Pb3Ge7 (I-4m2)

This crystal was derived from Sn3Ge7 (I-4m2; itself made from Ge by substitution) by replacing Sn by Pb.

We optimised the atoms and lattice with plane-wave r2SCAN in VASP, keeping the symmetry. For comparison we relaxed it with the machine-learned potential PET-OMat-S.

Computing times, on virtual CPUs of a shared Intel Xeon server
Method | k-points | One run
r2SCAN (VASP) | 8×8×8 | 4.3 min on 8 CPUs
r2SCAN+rVV10 (VASP) | 8×8×8 | 11 min on 1 CPU
OFR2 (VASP) | 8×8×8 | 26 min on 8 CPUs
HSE06 (VASP) | 4×4×4 | 46 min on 16 CPUs
PET-OMat-S | n/a | under 1 s on 1 CPU
One run is the wall time to compute the 10-atom cell from scratch, at fixed geometry with those k-points, plus any analysis of its bands, orbitals and charges, which differs between methods.

The cell's proportions changed by 26% as it relaxed. A machine-learned potential finds that this structure, once disturbed, distorts and gains at least 23 meV per atom. The density of states is a broadened average over interpolated bands, and can be 20% or more from the value at the Fermi level itself.

Property | r2SCAN | PET-OMat-S
Formation energy (eV/atom) | 0.164 | 0.135
Volume per atom (Å³) | 27.98 | 28.94
Density of states at E_F (states/eV per atom) | 0.40 | n/a

It has no band gap in r2SCAN, and the states at the Fermi level are mainly Pb p and Ge p.

At 0 K, PET-OMat-S finds it unstable, with imaginary vibration at the zone centre (down to 39i cm⁻¹). In r2SCAN it is unstable against its elements.

data_Pb3Ge7
_symmetry_space_group_name_H-M 'I-4m2'
_symmetry_Int_Tables_number 119
_cell_length_a 3.967
_cell_length_b 3.967
_cell_length_c 35.556
_cell_angle_alpha 90
_cell_angle_beta 90
_cell_angle_gamma 90
loop_
_atom_site_label
_atom_site_fract_x
_atom_site_fract_y
_atom_site_fract_z
Ge1 0 0 0.4185
Ge2 0 0.5 0.0405
Ge3 0 0 0
Ge4 0.5 0 0.1217
Pb1 0 0 0.1764
Pb2 0 0.5 0.25